Monoclinic C10H2I2O2S2 from first principles

This crystal was modelled from C10H2Br2O2S2 (C2/c) by replacing Br by I.

Structure relaxed by r2SCAN+D3(BJ) in our DFT code. Relaxed separately: the hybrid HSE06+D3 (VASP).

Computing times, on virtual CPUs of a shared AMD EPYC server
Method | k-points | One run
r2SCAN+D3(BJ) (our DFT code) | 4×4×1 | 3.2 min on 4 CPUs
r2SCAN+D3(BJ) (VASP) | 4×4×1 | not given
r2SCAN+rVV10 (VASP) | 4×4×1 | not given
HSE06+D3 (VASP) | 3×3×1 | not given
DD-r2SCANH (our DFT code) | 2×2×1 | 1.8 min on 6 CPUs
One run is the wall time to compute the 72-atom cell from scratch, at fixed geometry with those k-points, plus any analysis of its bands, orbitals and charges, which differs between methods. One run of DD-r2SCANH (our DFT code) leaves out the run for its permittivity. Semilocal runs correct the energies, forces and stresses of HSE06+D3 (VASP) for a coarse k-mesh, and a single run's time leaves them out.

Spin-orbit coupling is left out of the properties listed below, though the crystal holds I. The formation energy's elemental references include diamond-cubic C, the I2 molecule and the S8 molecule. HSE06+D3 (VASP): In tests on layered crystals, this functional mostly had a layer's own lattice within 1%, but put the layers 2 to 3% too far apart. The HSE06+D3 k-mesh is coarse, which can put its gap about 0.05 eV off.

data_C10H2I2O2S2
_symmetry_space_group_name_H-M 'C2/c'
_symmetry_Int_Tables_number 15
_cell_length_a 22.86
_cell_length_b 5.71
_cell_length_c 18.274
_cell_angle_alpha 90
_cell_angle_beta 105.13
_cell_angle_gamma 90
loop_
_atom_site_label
_atom_site_fract_x
_atom_site_fract_y
_atom_site_fract_z
H1 0.23 0.4658 0.1192
H2 0.0857 0.3916 0.275
C1 0.1763 0.6366 0.0172
C2 0.301 0.1041 0.4062
C3 0.3226 0.2757 0.3635
C4 0.1381 0.0637 0.591
C5 0.3095 0.2932 0.2811
C6 0.1565 0.0116 0.7521
C7 0.1193 0.154 0.1994
C8 0.1103 0.1223 0.1217
C9 0.0845 0.3408 0.2177
C10 0.05 0.4467 0.1538
O1 0.2757 0.1633 0.2366
O2 0.1606 0.0126 0.8199
S1 0.1284 0.125 0.497
S2 0.059 0.3202 0.0716
I1 0.3109 0.0564 0.0732
I2 0.489 0.2212 0.1417

Band gap (eV): r2SCAN+D3(BJ) gives 0.82, HSE06+D3 gives 1.69
Formation energy (eV/atom): r2SCAN+D3(BJ) gives −0.051
Volume per atom (Å³): r2SCAN+D3(BJ) gives 15.99, HSE06+D3 gives 17.50

In r2SCAN+D3(BJ) the gap is direct; the valence edge is mainly C p and I p; the conduction edge is mainly C p and O p. The machine-learned potential SevenNet-0+D3(BJ) has no result, as it relaxes the crystal to another structure.

At 0 K, rVV10 in our DFT code finds no imaginary vibration at the zone centre.